Crystal record: FeRu6Zn (P4/mmm)

FeRu6Zn was built from FeNi6Zn (P4/mmm) by replacing Ni by Ru.

The geometry is from PBEsol (VASP, 450 eV cutoff) under symmetry constraints. Values from the machine-learned potential MACE-MPA-0 follow a separate relaxation.

Computing times, on virtual CPUs of a shared Intel Xeon server
Method | k-points | One run
PBEsol (VASP) | 11×11×6 | not given
r2SCAN (VASP) | 11×11×6 | not given
MACE-MPA-0 | n/a | under 1 s on 1 CPU
PBEsol+DMFT (w2dynamics) | 12×12×6 | 9.4 min on 16 CPUs
One run is the wall time to compute the 8-atom cell from scratch, at fixed geometry with those k-points, plus any analysis of its bands, orbitals and charges, which differs between methods. DMFT's k-points and times are for primitive cells, which can have fewer atoms, and one run covers its bands and all the iterations of its loop.

The properties listed below are for a state with no moment on Fe. The density of states is a broadened average over interpolated bands, and can be 20% or more from the value at the Fermi level itself.

data_FeRu6Zn
_symmetry_space_group_name_H-M 'P4/mmm'
_symmetry_Int_Tables_number 123
_cell_length_a 3.71
_cell_length_b 3.71
_cell_length_c 7.543
_cell_angle_alpha 90
_cell_angle_beta 90
_cell_angle_gamma 90
loop_
_atom_site_label
_atom_site_fract_x
_atom_site_fract_y
_atom_site_fract_z
Fe1 0 0 0
Ru1 0.5 0.5 0
Ru2 0.5 0.5 0.5
Ru3 0 0.5 0.2394
Zn1 0 0 0.5

Property | Method and value
Formation energy (eV/atom) | PBEsol gives 0.199, MACE-MPA-0 gives 0.212
Volume per atom (Å³) | PBEsol gives 12.98, MACE-MPA-0 gives 13.60
Bulk modulus (GPa) | MACE-MPA-0 gives 246
Density of states at E_F (states/eV per atom) | PBEsol gives 1.19

It has no band gap in PBEsol, and the states at the Fermi level are mainly Ru d. Dynamical mean-field theory (PBEsol+DMFT in w2dynamics; U = 6.6 eV and J = 0.82 eV on Fe d; U = 4.7 eV and J = 0.62 eV on Ru d) describes the paramagnet at 600 K. Such results depend on U and J. The paramagnet is a Fermi liquid. It has a mass enhancement of 1.3 and no large unscreened d moment.

At 0 K, MACE-MPA-0 finds it unstable, with imaginary vibration in a supercell of 32 atoms (down to 37i cm⁻¹). In PBEsol it is unstable against its elements.